Relaxed structures: CdZn4S3Se2

In CdZn4S3Se2, every Zn atom was replaced by Be or Mg. Each began in the structure of CdZn4S3Se2, and the atoms and the lattice relaxed within its symmetry.

CdZn4S3Se2 (R3m), relaxed in PBEsol (VASP):
{"group": "R3m", "cell": {"a": 3.925, "c": 48.488}, "sites": [["Cd", "3a", 0, 0, 0.2657], ["S", "3a", 0, 0, 0.0833], ["S", "3a", 0, 0, 0.2138], ["S", "3a", 0, 0, 0.9532], ["Se", "3a", 0, 0, 0.4822], ["Se", "3a", 0, 0, 0.6851], ["Zn", "3a", 0, 0, 0.0008], ["Zn", "3a", 0, 0, 0.1311], ["Zn", "3a", 0, 0, 0.5326], ["Zn", "3a", 0, 0, 0.7355]]}

CdZn4S3Se2 (R3m), relaxed in r2SCAN+D4 (VASP):
{"group": "R3m", "cell": {"a": 3.933, "c": 48.609}, "sites": [["Cd", "3a", 0, 0, 0.7343], ["S", "3a", 0, 0, 0.0466], ["S", "3a", 0, 0, 0.7863], ["S", "3a", 0, 0, 0.9166], ["Se", "3a", 0, 0, 0.3148], ["Se", "3a", 0, 0, 0.5179], ["Zn", "3a", 0, 0, 0.2645], ["Zn", "3a", 0, 0, 0.4676], ["Zn", "3a", 0, 0, 0.8689], ["Zn", "3a", 0, 0, 0.999]]}

CdZn4S3Se2 (R3m), relaxed in LDA (SIESTA):
{"group": "R3m", "cell": {"a": 3.905, "c": 48.199}, "sites": [["Cd", "3a", 0, 0, 0.2658], ["S", "3a", 0, 0, 0.0832], ["S", "3a", 0, 0, 0.2141], ["S", "3a", 0, 0, 0.9528], ["Se", "3a", 0, 0, 0.4824], ["Se", "3a", 0, 0, 0.685], ["Zn", "3a", 0, 0, 0.0004], ["Zn", "3a", 0, 0, 0.131], ["Zn", "3a", 0, 0, 0.533], ["Zn", "3a", 0, 0, 0.7356]]}

CdBe4S3Se2 (R3m), relaxed in PBEsol (VASP):
{"group": "R3m", "cell": {"a": 3.617, "c": 45.482}, "sites": [["Be", "3a", 0, 0, 0.0041], ["Be", "3a", 0, 0, 0.1297], ["Be", "3a", 0, 0, 0.529], ["Be", "3a", 0, 0, 0.7365], ["Cd", "3a", 0, 0, 0.2642], ["S", "3a", 0, 0, 0.084], ["S", "3a", 0, 0, 0.2095], ["S", "3a", 0, 0, 0.9588], ["Se", "3a", 0, 0, 0.48], ["Se", "3a", 0, 0, 0.6875]]}

CdBe4S3Se2 (R3m), relaxed in r2SCAN+D4 (VASP):
{"group": "R3m", "cell": {"a": 3.629, "c": 45.676}, "sites": [["Be", "3a", 0, 0, 0.2636], ["Be", "3a", 0, 0, 0.4712], ["Be", "3a", 0, 0, 0.8704], ["Be", "3a", 0, 0, 0.9958], ["Cd", "3a", 0, 0, 0.7357], ["S", "3a", 0, 0, 0.0411], ["S", "3a", 0, 0, 0.7905], ["S", "3a", 0, 0, 0.9159], ["Se", "3a", 0, 0, 0.3124], ["Se", "3a", 0, 0, 0.52]]}

CdMg4S3Se2 (R3m), relaxed in PBEsol (VASP):
{"group": "R3m", "cell": {"a": 4.107, "c": 50.084}, "sites": [["Cd", "3a", 0, 0, 0.7337], ["Mg", "3a", 0, 0, 0.0009], ["Mg", "3a", 0, 0, 0.265], ["Mg", "3a", 0, 0, 0.4652], ["Mg", "3a", 0, 0, 0.868], ["S", "3a", 0, 0, 0.0498], ["S", "3a", 0, 0, 0.7842], ["S", "3a", 0, 0, 0.9169], ["Se", "3a", 0, 0, 0.3163], ["Se", "3a", 0, 0, 0.5165]]}

CdMg4S3Se2 (R3m), relaxed in r2SCAN+D4 (VASP):
{"group": "R3m", "cell": {"a": 4.101, "c": 50.078}, "sites": [["Cd", "3a", 0, 0, 0.2662], ["Mg", "3a", 0, 0, 0.1319], ["Mg", "3a", 0, 0, 0.5344], ["Mg", "3a", 0, 0, 0.735], ["Mg", "3a", 0, 0, 0.9994], ["S", "3a", 0, 0, 0.0832], ["S", "3a", 0, 0, 0.2154], ["S", "3a", 0, 0, 0.9508], ["Se", "3a", 0, 0, 0.4832], ["Se", "3a", 0, 0, 0.6839]]}

CdMg4S3Se2 (R3m), relaxed in LDA (SIESTA):
{"group": "R3m", "cell": {"a": 4.089, "c": 49.826}, "sites": [["Cd", "3a", 0, 0, 0.2663], ["Mg", "3a", 0, 0, 0.1321], ["Mg", "3a", 0, 0, 0.5351], ["Mg", "3a", 0, 0, 0.7349], ["Mg", "3a", 0, 0, 0.9987], ["S", "3a", 0, 0, 0.0831], ["S", "3a", 0, 0, 0.2161], ["S", "3a", 0, 0, 0.9499], ["Se", "3a", 0, 0, 0.4837], ["Se", "3a", 0, 0, 0.6835]]}
